Relaxed structures: CaAg

One point defect at a time was put into CaAg: Ca vacancy; Ca interstitial. The perfect cell has 24 atoms. Its lattice was held, and the atoms relaxed.

A neutral Ca vacancy in CaAg (Cmcm), 24-atom cell, relaxed in PBE (VASP):
{"group": "Imm2", "cell": {"a": 9.374, "b": 12.351, "c": 11.364}, "sites": [["Ag", "2a", 0, 0, 0.4406], ["Ag", "2b", 0, 0.5, 0.9534], ["Ag", "4c", 0.2487, 0.5, 0.7995], ["Ag", "4d", 0, 0.1702, 0.948], ["Ag", "4d", 0, 0.3353, 0.4514], ["Ag", "8e", 0.2495, 0.1697, 0.8015], ["Ca", "2b", 0, 0.5, 0.2357], ["Ca", "4c", 0.2442, 0, 0.0134], ["Ca", "4d", 0, 0.1688, 0.2328], ["Ca", "4d", 0, 0.3363, 0.7336], ["Ca", "8e", 0.2467, 0.1658, 0.5182]]}

A neutral Ca interstitial in CaAg (Cmcm), 24-atom cell, relaxed in PBE (VASP):
25
Lattice="0 0 9.3742 6.1753 5.6819 4.6871 -6.1753 5.6819 -4.6871" pbc="T T T"
Ag -4.285 6.743 -1.109
Ca -2.183 4.252 -1.04
Ca -0.033 1.863 1.172
Ag -4.304 5.02 1.172
Ag 0.146 5.068 1.172
Ca -2.161 7.417 1.172
Ca -0.077 10.041 3.244
Ca -2.183 4.252 3.384
Ag -4.285 6.743 3.453
Ag 3.99 6.706 3.523
Ag -0.138 6.812 3.588
Ca 1.706 4.203 3.829
Ca -0.216 1.809 5.859
Ag -4.17 4.915 5.859
Ag 3.975 4.946 5.859
Ag -0.369 4.994 5.859
Ca -2.452 7.154 5.859
Ca 2.154 7.337 5.859
Ag -0.205 8.826 5.859
Ca 1.706 4.203 7.889
Ag -0.138 6.812 8.13
Ag 3.99 6.706 8.195
Ca -0.077 10.041 8.474
Ca 3.621 4.85 10.546
Ca 1.871 7.624 10.546
